Relaxed structures: InGaSeTe

The amount of Br in InGaSeTe was varied, by putting it in place of one Se atom in cells of 28 and 16 atoms. In each cell the atoms and the lattice relaxed.

Br substituting for Se in InGaSeTe (R3m), 14.3% Br, relaxed in PBE+D3(BJ) (GPAW) (doubtful):
{"group": "R3", "cell": {"a": 10.798, "c": 24.728}, "sites": [["Br", "3a", 0, 0, 0.1874], ["Ga", "3a", 0, 0, 0.8859], ["Ga", "9b", 0.0429, 0.8068, 0.5524], ["Ga", "9b", 0.1199, 0.3979, 0.8872], ["In", "3a", 0, 0, 0.9921], ["In", "9b", 0.0472, 0.8082, 0.6583], ["In", "9b", 0.1378, 0.4202, 0.9928], ["Se", "9b", 0.0423, 0.8096, 0.8415], ["Se", "9b", 0.1422, 0.4348, 0.1751], ["Te", "3a", 0, 0, 0.3819], ["Te", "9b", 0.0444, 0.8087, 0.0552], ["Te", "9b", 0.1444, 0.4308, 0.3871]]}

Br substituting for Se in InGaSeTe (R3m), 25% Br, relaxed in PBE+D3(BJ) (GPAW) (doubtful):
{"group": "R3m", "cell": {"a": 8.218, "c": 24.698}, "sites": [["Br", "3a", 0, 0, 0.8092], ["Ga", "3a", 0, 0, 0.1178], ["Ga", "9b", 0.0428, 0.5214, 0.1121], ["In", "3a", 0, 0, 0.0101], ["In", "9b", 0.016, 0.508, 0.0068], ["Se", "9b", 0.1706, 0.3412, 0.1606], ["Te", "3a", 0, 0, 0.6213], ["Te", "9b", 0.0073, 0.5036, 0.6112]]}
